Monoclinic MgBePbGeAs4 from first principles

This crystal was derived from MgBeSn2As4 (I-4) by replacing 50% of the Sn by Pb in an ordered pattern, then rearranging the Pb and Sn atoms into a pattern of space group C2, then replacing Sn by Ge.

HSE06: hybrid DFT (VASP), gave the structure
r2SCAN: meta-GGA DFT (VASP), relaxed for itself
PET-MAD-S 1.6+D3(BJ): machine-learned potential, relaxed for itself

Computing times, on virtual CPUs of a shared Intel Xeon server
Method | k-points | One run
HSE06 (VASP) | 2×2×1 | 6.5 min on 6 CPUs
r2SCAN (VASP) | 3×3×2 | 8.9 min on 2 CPUs
SCAN (VASP) | 3×3×2 | 10 min on 1 CPU
mTASK (VASP) | 3×3×2 | 12 min on 2 CPUs
SOGGA11-X (VASP) | 2×2×1 | 3.6 min on 6 CPUs
G0W0@r2SCAN (VASP) | 2×2×1 | 55 min on 16 CPUs
evGW0@r2SCAN (VASP) | 2×2×1 | 20 min on 16 CPUs
PET-MAD-S 1.6+D3(BJ) | n/a | under 1 s on 1 CPU
One run is the wall time to compute the 24-atom cell from scratch, at fixed geometry with those k-points, plus any analysis of its bands, orbitals and charges, which differs between methods. Semilocal runs correct the energies, forces and stresses of HSE06 (VASP) for a coarse k-mesh, and a single run's time leaves them out.

Spin-orbit coupling is left out of the properties listed below, though the crystal holds Pb. The HSE06 k-mesh is coarse, which can put its gap about 0.1 eV off.

The crystal is monoclinic, C2 (No. 5), with a = 8.144 Å, b = 11.496 Å, c = 12.897 Å, β = 108.3°. Its sites are Be 4c (0.341, 0.2514, 0.1808), 2b (0, 0.2474, 1/2); Mg 2a (0, 0.0008, 0), 4c (0.331, 0, 0.6547); As 4c (0.122, 0.3702, 0.1773), 4c (0.242, 0.3599, 0.5095), 4c (0.057, 0.8761, 0.1757), 4c (0.257, 0.1407, 0.0279), 4c (0.403, 0.1297, 0.3309), 4c (0.064, 0.1244, 0.6443); Pb 2a (0, 0.5021, 0), 4c (0.164, 0.2506, 0.8317); Ge 4c (0.334, 0.4983, 0.6620), 2b (0, 0.7470, 1/2).

Band gap (eV): HSE06 gives 0.67, r2SCAN gives 0.30
Formation energy (eV/atom): HSE06 gives −0.206, r2SCAN gives −0.213, PET-MAD-S 1.6+D3(BJ) gives −0.195
Volume per atom (Å³): HSE06 gives 23.88, r2SCAN gives 24.07, PET-MAD-S 1.6+D3(BJ) gives 23.76
Bulk modulus (GPa): PET-MAD-S 1.6+D3(BJ) gives 59

PBEsol in the program GPAW disagrees on the band gap, giving 0.05 eV.

At 0 K, PET-MAD-S 1.6+D3(BJ) finds no imaginary vibration at the zone centre.